Orthorhombic TiNbMoN3 from first principles

This crystal was built from TiNbVN3 (Imm2; itself made from NbN by substitution) by replacing V by Mo.

Structure relaxed by PBE in the program VASP. Relaxed separately: the machine-learned potential PET-OMat-S.

Computing times, on virtual CPUs of a shared server
Method | k-points | One run
PBE (VASP) | 12×12×12 | 88 s on 4 CPUs
TPSS (VASP) | 12×12×12 | 2.2 min on 4 CPUs
PET-OMat-S | n/a | under 1 s on 1 CPU
One run is the wall time to compute the 6-atom cell from scratch, at fixed geometry with those k-points, plus any analysis of its bands, orbitals and charges, which differs between methods.

A machine-learned potential finds that this structure, once disturbed, distorts and gains at least 39 meV per atom. The density of states is a broadened average over interpolated bands, and can be 20% or more from the value at the Fermi level itself.

Method | Formation energy (eV/atom) | Volume per atom (Å³) | Density of states at E_F (states/eV per atom)
PBE | −0.977 | 10.20 | 0.50
PET-OMat-S | −0.983 | 10.27 | n/a

It has no band gap in PBE, and the states at the Fermi level are mainly Mo d and Ti d.

At 0 K, PET-OMat-S finds it unstable, with imaginary vibration at the zone centre (down to 149i cm⁻¹).

data_TiNbMoN3
_symmetry_space_group_name_H-M 'Imm2'
_symmetry_Int_Tables_number 44
_cell_length_a 3.021
_cell_length_b 4.324
_cell_length_c 9.371
_cell_angle_alpha 90
_cell_angle_beta 90
_cell_angle_gamma 90
loop_
_atom_site_label
_atom_site_fract_x
_atom_site_fract_y
_atom_site_fract_z
N1 0 0 0.9985
N2 0 0 0.3448
N3 0 0 0.6515
Ti1 0 0.5 0.0041
Mo1 0.5 0 0.179
Nb1 0 0.5 0.3221